Relaxed structures: SrNbIr2Al

One point defect at a time was put into SrNbIr2Al: Al-on-Nb antisite; Nb interstitial; Ir interstitial. The perfect cell has 25 atoms. Its lattice was held, and the atoms relaxed.

SrNbIr2Al (I-4m2), relaxed in PBEsol (GPAW):
{"group": "I-4m2", "cell": {"a": 4.226, "c": 11.009}, "sites": [["Al", "2c", 0, 0.5, 0.25], ["Ir", "4e", 0, 0, 0.3824], ["Nb", "2d", 0, 0.5, 0.75], ["Sr", "2a", 0, 0, 0]]}

A neutral Al-on-Nb antisite in SrNbIr2Al (I-4m2), 25-atom cell, relaxed in r2SCAN (VASP):
{"group": "I-4", "cell": {"a": 9.51, "c": 11.105}, "sites": [["Al", "2a", 0, 0, 0], ["Al", "2b", 0, 0, 0.5], ["Al", "8g", 0.0986, 0.2965, 0.4995], ["Ir", "4f", 0, 0.5, 0.1303], ["Ir", "8g", 0.101, 0.7983, 0.631], ["Ir", "8g", 0.1029, 0.7998, 0.8682], ["Nb", "8g", 0.0983, 0.2999, 0.9973], ["Sr", "2d", 0, 0.5, 0.75], ["Sr", "8g", 0.0987, 0.8022, 0.253]]}

A neutral Al-on-Nb antisite in SrNbIr2Al (I-4m2), 25-atom cell, relaxed in PBEsol (GPAW):
{"group": "I-4", "cell": {"a": 9.45, "c": 11.009}, "sites": [["Al", "2a", 0, 0, 0], ["Al", "2b", 0, 0, 0.5], ["Al", "8g", 0.0987, 0.297, 0.4994], ["Ir", "4f", 0, 0.5, 0.1315], ["Ir", "8g", 0.1012, 0.7978, 0.6322], ["Ir", "8g", 0.103, 0.7996, 0.8675], ["Nb", "8g", 0.0983, 0.3, 0.9975], ["Sr", "2d", 0, 0.5, 0.75], ["Sr", "8g", 0.0985, 0.8023, 0.2529]]}

A neutral Nb interstitial in SrNbIr2Al (I-4m2), 25-atom cell, relaxed in r2SCAN (VASP):
26
Lattice="-2.1266 6.3798 5.5525 -6.3798 -2.1266 5.5525 2.1266 -6.3798 5.5525" pbc="T T T"
Sr 0 0 0.083
Nb -2.017 -0.064 2.791
Al 0.021 -2.177 2.938
Ir 0 0 4.325
Al -2.127 -4.253 5.693
Sr -2.166 -1.547 5.69
Sr -2.061 2.188 5.654
Ir -4.328 0.093 6.913
Ir -4.178 4.16 6.913
Ir 0 0 6.956
Ir -4.198 -4.255 7.055
Ir -0.055 -4.251 7.055
Nb -4.363 -2.063 8.344
Nb 0.076 -2.036 8.443
Al -2.177 0.035 8.448
Nb -2.127 -4.253 8.492
Al -6.4 0.05 8.49
Nb -4.253 2.127 8.475
Ir -2.128 -6.348 9.805
Ir -2.125 -2.158 9.805
Ir -2.145 2.078 9.929
Ir -6.361 2.175 9.929
Sr -4.319 -4.314 11.206
Sr -4.214 -0.58 11.243
Al -4.203 -2.161 14.001
Nb -6.456 -0.09 13.996

A neutral Nb interstitial in SrNbIr2Al (I-4m2), 25-atom cell, relaxed in PBEsol (GPAW):
26
Lattice="-2.1131 6.3393 5.5047 -6.3393 -2.1131 5.5047 2.1131 -6.3393 5.5047" pbc="T T T"
Sr 0 0 0.084
Nb -2.01 -0.064 2.768
Al 0.012 -2.164 2.917
Ir 0 0 4.295
Al -2.113 -4.226 5.636
Sr -2.152 -1.539 5.642
Sr -2.05 2.167 5.605
Ir -4.298 0.093 6.843
Ir -4.154 4.133 6.843
Ir 0 0 6.892
Ir -4.181 -4.229 6.99
Ir -0.045 -4.224 6.99
Nb -4.329 -2.049 8.273
Nb -2.113 -4.226 8.415
Nb 0.07 -2.028 8.37
Al -2.165 0.033 8.373
Al -6.352 0.05 8.421
Nb -4.226 2.113 8.395
Ir -2.114 -6.301 9.729
Ir -2.112 -2.152 9.729
Ir -2.115 2.065 9.853
Ir -6.337 2.161 9.853
Sr -4.289 -4.28 11.11
Sr -4.188 -0.574 11.146
Al -4.175 -2.146 13.878
Nb -6.41 -0.085 13.874

A neutral Ir interstitial in SrNbIr2Al (I-4m2), 25-atom cell, relaxed in r2SCAN (VASP):
26
Lattice="-2.1266 6.3798 5.5525 -6.3798 -2.1266 5.5525 2.1266 -6.3798 5.5525" pbc="T T T"
Sr 0 0 0.011
Al 0.037 -2.145 2.823
Nb -2.095 0.025 2.766
Ir 0 0 4.233
Sr -2.18 -1.605 5.576
Sr -2.132 2.193 5.585
Ir 0.017 -4.28 6.904
Ir -4.271 -4.227 6.904
Ir 0 0 6.874
Ir -4.291 0.062 6.953
Ir -4.216 4.191 6.953
Al -2.127 -4.253 8.292
Nb -4.285 -2.152 8.318
Nb -0.04 -2.133 8.288
Al -6.417 0.019 8.376
Al -2.109 0.022 8.392
Nb -4.253 2.127 8.503
Ir -2.141 -6.319 9.787
Ir -2.112 -2.187 9.787
Ir -1.979 2.101 9.78
Ir -6.528 2.152 9.78
Sr -4.248 -4.319 11.138
Sr -4.2 -0.522 11.129
Ir -4.253 2.127 11.079
Nb -6.34 0.006 13.841
Al -4.271 -2.148 13.944

A neutral Ir interstitial in SrNbIr2Al (I-4m2), 25-atom cell, relaxed in PBEsol (GPAW):
26
Lattice="-2.1131 6.3393 5.5047 -6.3393 -2.1131 5.5047 2.1131 -6.3393 5.5047" pbc="T T T"
Sr 0 0 0.013
Nb -2.086 0.022 2.745
Al 0.03 -2.131 2.805
Ir 0 0 4.207
Sr -2.162 -1.599 5.532
Sr -2.118 2.173 5.536
Ir 0.022 -4.254 6.838
Ir -4.248 -4.198 6.838
Ir 0 0 6.81
Ir -4.263 0.059 6.875
Ir -4.189 4.167 6.875
Al -2.113 -4.226 8.223
Nb -4.253 -2.135 8.25
Nb -0.041 -2.121 8.215
Al -6.369 0.018 8.31
Al -2.1 0.017 8.32
Nb -4.226 2.113 8.408
Ir -2.129 -6.282 9.717
Ir -2.097 -2.171 9.717
Ir -6.492 2.138 9.707
Ir -1.96 2.088 9.707
Sr -4.221 -4.286 11.041
Sr -4.177 -0.514 11.037
Ir -4.226 2.113 10.967
Nb -6.299 0.008 13.72
Al -4.24 -2.13 13.825
